Monoclinic LaY3Ni4 from first principles

LaY3Ni4 was modelled from LaNi (Cmcm) by replacing 75% of the La by Y in an ordered pattern.

r2SCAN: meta-GGA DFT (our DFT code), gave the structure
HSEsol: hybrid DFT (our DFT code), relaxed for itself
PBEsol: plane-wave DFT (our DFT code), relaxed for itself

Computing times, on virtual CPUs of a shared Intel Xeon server
Method | k-points | One run
r2SCAN (our DFT code) | 7×7×7 | 4.7 min on 1 CPU
PBEsol (our DFT code) | 7×7×7 | 2.6 min on 1 CPU
LAK (VASP) | 7×7×7 | not given
HSEsol (our DFT code) | 6×6×6 | 2.4 min on 6 CPUs
One run is the wall time to compute the 8-atom cell from scratch, at fixed geometry with those k-points, plus any analysis of its bands, orbitals and charges, which differs between methods.

The properties listed below are for a state with no moment on Ni. HSEsol tends to make a metal's bands too wide and its moments too large, so a GGA is often nearer to measurement. HSEsol is HSE06's screened hybrid on PBEsol in place of PBE. The density of states is a broadened average over interpolated bands, and can be 20% or more from the value at the Fermi level itself.

Property | Method and value
Formation energy (eV/atom) | r2SCAN gives −0.350, PBEsol gives −0.379
Volume per atom (Å³) | r2SCAN gives 20.63, HSEsol gives 19.88, PBEsol gives 19.85
Bulk modulus (GPa) | PBEsol gives 78
Density of states within 0.4 eV of E_F (states/eV per atom) | r2SCAN gives 0.74, HSEsol gives 0.54, PBEsol gives 0.76
Shear modulus (GPa) | PBEsol gives 25
Debye temperature from elasticity (K) | PBEsol gives 237

It has no band gap in r2SCAN, and the states at the Fermi level are mainly Y d and Ni d. It has none in HSEsol either.

At 0 K, r2SCAN finds no imaginary vibration at the zone centre. Its r2SCAN energy of mixing from LaNi and YNi in the Cmcm structure is +9 meV/atom.

data_LaY3Ni4
_symmetry_space_group_name_H-M 'Cm'
_symmetry_Int_Tables_number 8
_cell_length_a 7.543
_cell_length_b 8.512
_cell_length_c 5.474
_cell_angle_alpha 90
_cell_angle_beta 110.11
_cell_angle_gamma 90
loop_
_atom_site_label
_atom_site_fract_x
_atom_site_fract_y
_atom_site_fract_z
Ni1 0.0906 0.2503 0.8626
Ni2 0.1639 0 0.1524
Ni3 0.6572 0 0.1328
Y1 0.4435 0.2474 0.274
Y2 0.3043 0 0.7245
La1 0.8064 0 0.7171